Relaxed structures: ZnSiN2

Films of ZnSiN2 with (11-20) faces were cut to different thicknesses. Each has the bulk's composition, and bare surfaces. Indices refer to the conventional cell of the ordered crystal (R3m). The in-plane lattice was held at the bulk's, and all atoms relaxed.

The (11-20) surface of ZnSiN2 (R3m), 7.7 Å film, relaxed in PBEsol (GPAW):
20
Lattice="5.4524 -0.0067 0 -1.7129 5.0184 0 0 0 19.1266" pbc="T T F"
N -0.586 4.749 6.145
Zn -0.916 2.945 6.577
N 2.787 2.088 6.748
Si 2.482 0.423 6.765
Zn 0.076 0.279 7.916
N 0.214 2.21 7.951
Si 1.811 2.759 8.017
N 1.817 4.625 8.06
Si 2.649 0.279 9.563
N 2.637 2.148 9.563
Zn -0.784 2.759 9.563
N -0.653 4.729 9.563
Si 1.811 2.759 11.11
N 1.817 4.625 11.066
Zn 0.076 0.279 11.21
N 0.214 2.21 11.176
Si 2.482 0.423 12.361
N 2.787 2.088 12.379
Zn -0.916 2.945 12.55
N -0.586 4.749 12.982
